RhPt2Zn4 (I4/mmm)

The starting structure is a calculated one from the Alexandria database (agm006058341).

Structure relaxed by r2SCAN in our DFT code. Relaxed separately: PBEsol (our DFT code) and the machine-learned potential SevenNet-l3i5.

Computing times, on virtual CPUs of a shared Intel Xeon server
Method | k-points | One run
r2SCAN (our DFT code) | 8×8×8 | 78 s on 1 CPU
PBEsol (our DFT code) | 8×8×8 | 54 s on 1 CPU
v2-sregTM (VASP) | 8×8×8 | not given
LAK (VASP) | 8×8×8 | not given
HSE06 (our DFT code) | 7×7×7 | 77 s on 6 CPUs
N12-SX (VASP) | 6×6×6 | not given
SevenNet-l3i5 | n/a | under 1 s on 1 CPU
PBEsol+DMFT (w2dynamics) | 10×10×10 | not given
One run is the wall time to compute the 7-atom cell from scratch, at fixed geometry with those k-points, plus any analysis of its bands, orbitals and charges, which differs between methods. N12-SX (VASP) takes its exact exchange from every second k-point along each axis. DMFT's k-points and times are for primitive cells, which can have fewer atoms, and one run covers its bands and all the iterations of its loop.

The resistivity is only the part that phonons cause in a perfect, ordered crystal, by the Boltzmann equation with harmonic phonons and no thermal expansion. In tests, half of 74 compounds measured 1.1 to 2 times r2SCAN's value, or 1.2 to 2.1 times PBEsol's, in part from their defects. A quarter measured more, carbides often several times as much, and a few about a third less than was computed. Spin-orbit coupling is left out, and can matter with Pt: in tests with Ta, W, Re, Ir and Pt, leaving it out put the resistivity 4 to 36% low. The mean over directions is the inverse of the mean conductivity, and is near a polycrystal's value. The k-mesh alone can make changes of about 3% in the density of states, so its trend here is hardly resolved. A review of the runs doubts the density of states from r2SCAN (our DFT code), PBEsol (our DFT code), v2-sregTM (VASP), LAK (VASP), HSE06 (our DFT code) and N12-SX (VASP), as the k-mesh, or the interpolation on it, may be too coarse.

The crystal is tetragonal (I4/mmm). Its primitive cell in POSCAR format:
RhPt2Zn4
1.0
-2.8912 2.8912 3.1899
2.8912 -2.8912 3.1899
2.8912 2.8912 -3.1899
Zn Rh Pt
4 1 2
Direct
0.5 0.5 0.5
0.5 0 0
0 0 0.5
0 0.5 0
0 0 0
0.5 0 0.5
0 0.5 0.5

At 0 K, r2SCAN finds no imaginary vibration in a supercell of 56 atoms.

Property | Method and value
Formation energy (eV/atom) | r2SCAN gives −0.509, PBEsol gives −0.429, SevenNet-l3i5 gives −0.510
Volume per atom (Å³) | r2SCAN gives 15.24, PBEsol gives 15.04, SevenNet-l3i5 gives 15.92
Resistivity from phonons at 300 K (mean over directions), in μΩ cm | r2SCAN gives 9.60, PBEsol gives 8.41
Bulk modulus (GPa) | PBEsol gives 164, SevenNet-l3i5 gives 142

It has no band gap in r2SCAN. It has none in HSE06 or N12-SX either. Dynamical mean-field theory (PBEsol+DMFT in w2dynamics; U = 4.5 eV and J = 0.67 eV on Rh d) describes the paramagnet at 600 K. Such results depend on U and J. The paramagnet is a Fermi liquid. It has a mass enhancement of 1.0 and no large unscreened d moment.